Relaxed structures: MgZn2S2Se

In MgZn2S2Se, every Zn atom was replaced by Cd or Hg. Each began in the structure of MgZn2S2Se, and the atoms and the lattice relaxed within its symmetry.

MgCd2S2Se (P3m1), relaxed in PBE:
{"group": "P3m1", "cell": {"a": 4.205, "c": 20.574}, "sites": [["Cd", "1a", 0, 0, 0.1595], ["Cd", "1b", "1/3", "2/3", 0.6739], ["Cd", "1c", "2/3", "1/3", 0.5083], ["Cd", "1c", "2/3", "1/3", 0.9937], ["Mg", "1a", 0, 0, 0.8327], ["Mg", "1b", "1/3", "2/3", 0.3318], ["S", "1a", 0, 0, 0.9525], ["S", "1b", "1/3", "2/3", 0.7989], ["S", "1c", "2/3", "1/3", 0.1184], ["S", "1c", "2/3", "1/3", 0.6326], ["Se", "1a", 0, 0, 0.2898], ["Se", "1b", "1/3", "2/3", 0.458]]}

MgCd2S2Se (P3m1), held on the lattice of MgZn2S2Se, relaxed in PBE:
{"group": "P3m1", "cell": {"a": 3.969, "c": 19.59}, "sites": [["Cd", "1a", 0, 0, 0.1602], ["Cd", "1b", "1/3", "2/3", 0.6761], ["Cd", "1c", "2/3", "1/3", 0.5096], ["Cd", "1c", "2/3", "1/3", 0.9932], ["Mg", "1a", 0, 0, 0.8316], ["Mg", "1b", "1/3", "2/3", 0.3314], ["S", "1a", 0, 0, 0.9508], ["S", "1b", "1/3", "2/3", 0.8009], ["S", "1c", "2/3", "1/3", 0.1176], ["S", "1c", "2/3", "1/3", 0.6333], ["Se", "1a", 0, 0, 0.2896], ["Se", "1b", "1/3", "2/3", 0.4559]]}
